Monoclinic Al8P5Bi3 from first principles

Al8P5Bi3 was built from Al8P5Sb3 (Amm2; itself made from AlP by substitution) by replacing Sb by As, then rearranging the P and As atoms into a pattern of space group Pm, then replacing As by Bi.

Method
Our DFT code relaxed the cell in HSE06, with our DFT code's soft PAW datasets, plane waves to 420 eV, Gaussian smearing of 0.02 eV. That geometry also served for G0W0@r2SCAN (VASP).

Computing times, on virtual CPUs of a shared AMD EPYC server
Method | k-points | One run
HSE06 (our DFT code) | 6×3×3 | 2.5 min on 2 CPUs
r2SCAN (our DFT code) | 6×3×3 | 88 s on 1 CPU
HLE17 (VASP) | 6×3×3 | not given
LC-ωPBE (our DFT code) | 3×2×2 | 2.9 min on 1 CPU
G0W0@r2SCAN (VASP) | 4×2×2 | not given
evGW0@r2SCAN (VASP) | 3×1×1 | not given
One run is the wall time to compute the 16-atom cell from scratch, at fixed geometry with those k-points, plus any analysis of its bands, orbitals and charges, which differs between methods.

The G0W0@r2SCAN gap is rough, as its basis and k-mesh aren't fully converged. Spin-orbit coupling is left out of the properties listed below, though the crystal holds Bi. The formation energy's elemental references include orthorhombic P.

Structure
The crystal is monoclinic (Pm). Its primitive cell in POSCAR format:
Al8P5Bi3
1.0
4.0873 0.0001 0
-0.0001 4.1078 11.495
0.0001 -4.1048 11.4939
Al P Bi
8 5 3
Direct
0 0.0362 0.9977
0.5 0.3787 0.8991
0 0.7588 0.7406
0.5 0.0993 0.6671
0 0.4637 0.5213
0.5 0.8975 0.3638
0 0.2388 0.251
0.5 0.652 0.085
0.5 0.0869 0.0625
0 0.447 0.9433
0.5 0.8213 0.7934
0 0.9381 0.4362
0 0.1624 0.7197
0.5 0.3082 0.328
0.5 0.5588 0.5726
0 0.7087 0.1753

Properties
Property | HSE06 | G0W0@r2SCAN
Band gap (eV) | 0.53 | 0.62
Formation energy (eV/atom) | −0.379 | n/a
Volume per atom (Å³) | 24.11 | n/a

In HSE06 the gap is indirect. The self-consistent evGW0@r2SCAN in the program VASP gives a band gap of 0.48 eV. LC-ωPBE typically makes a semiconductor's gap 4.5 eV too wide. The hybrid LC-ωPBE in our DFT code disagrees on the band gap, giving 4.55 eV. PBEsol+D3(BJ) in the program GPAW disagrees on the band gap, giving 0.00 eV.

Stability
At 0 K, PBEsol in our DFT code finds no imaginary vibration at the zone centre.